Relaxed structures: Mg3Al2N4

One point defect at a time was put into Mg3Al2N4: Mg vacancy (6-fold site); Al vacancy. The perfect cell has 36 atoms. Its lattice was held, and the atoms relaxed.

Mg3Al2N4 (C2/c), relaxed in PBEsol:
{"group": "C2/c", "cell": {"a": 9.869, "b": 7.266, "c": 5.43, "beta": 90.23}, "sites": [["Al", "8f", 0.1902, 0.3758, 0.1075], ["Mg", "4e", 0, 0.401, 0.75], ["Mg", "8f", 0.1117, 0.1252, 0.5276], ["N", "8f", 0.1188, 0.1637, 0.9362], ["N", "8f", 0.142, 0.4088, 0.4357]]}

A neutral Mg vacancy (6-fold site) in Mg3Al2N4 (C2/c), 36-atom cell, spin-polarized, relaxed in PBEsol:
35
Lattice="0 -7.2662 0 -4.9089 3.6331 -5.4341 4.9603 3.6331 -5.4266" pbc="T T T"
Mg 0.018 4.39 -9.506
Al -1.893 2.778 -8.671
N 1.391 2.997 -8.56
N 1.287 -1.116 -8.499
Mg -1.074 -0.818 -8.319
Mg 1.236 0.948 -8.038
N -1.193 1.238 -7.754
N -1.305 4.352 -7.792
Al 1.92 4.568 -7.63
Mg 0.064 2.913 -6.822
Al 3.289 0.893 -6.111
Al -1.792 -2.699 -6.015
N 1.433 -2.913 -5.853
N 1.32 1.239 -5.892
N -3.66 -2.481 -5.756
Mg 4.049 -2.45 -5.754
N -3.468 0.782 -5.724
Mg -1.111 0.948 -5.607
Mg 1.202 -0.817 -5.326
Mg -3.804 2.782 -5.238
N -1.158 -1.116 -5.146
N 3.885 2.489 -5.143
N -1.262 2.997 -5.085
N 3.494 -0.596 -5.013
Al 2.02 2.779 -4.974
Al -3.111 -0.871 -4.948
Mg 0.109 -2.874 -4.14
Al -1.721 -4.504 -3.27
N 1.541 -4.229 -3.198
N 1.151 -1.144 -3.067
Mg -1.028 -0.85 -2.979
N -1.362 -2.851 -2.493
N -1.173 1.153 -2.462
Mg 0.987 1.182 -2.457
Al 1.746 -2.74 -2.099

A neutral Al vacancy in Mg3Al2N4 (C2/c), 36-atom cell, spin-polarized, relaxed in PBEsol:
35
Lattice="0 -7.2662 0 -4.9089 3.6331 -5.4341 4.9603 3.6331 -5.4266" pbc="T T T"
Mg -0.107 4.276 -9.374
N 1.366 2.876 -8.467
N 1.303 -1.181 -8.367
Mg -1.309 -0.906 -8.206
Mg 1.078 0.829 -7.993
N -1.122 1.142 -7.745
N -1.428 4.208 -7.733
Al 1.903 4.475 -7.586
Mg -0.003 2.827 -6.758
Al 3.253 0.798 -6.056
Al -1.909 -2.823 -5.968
N 1.333 1.157 -5.909
N 1.402 -3.008 -5.824
N -3.76 -2.59 -5.681
Mg 3.978 -2.573 -5.699
Mg -1.393 0.871 -5.635
Mg 1.101 -0.868 -5.352
N -3.53 0.709 -5.44
N -1.254 -1.224 -5.15
N 3.84 2.387 -5.05
Mg -3.879 2.701 -5.049
Al 1.985 2.679 -4.965
N -1.332 2.91 -5.02
Al -3.198 -0.999 -4.862
N 3.412 -0.704 -4.95
Mg 0.073 -2.943 -4.223
Al -1.695 -4.584 -3.178
N 1.454 -4.398 -3.214
N 1.03 -1.127 -3.152
Al 2.885 -1.054 -3.165
Mg -1.101 -0.94 -2.994
N -1.17 -2.967 -2.386
N -1.204 1.045 -2.4
Mg 0.935 0.992 -2.45
Mg 1.004 -2.896 -1.93
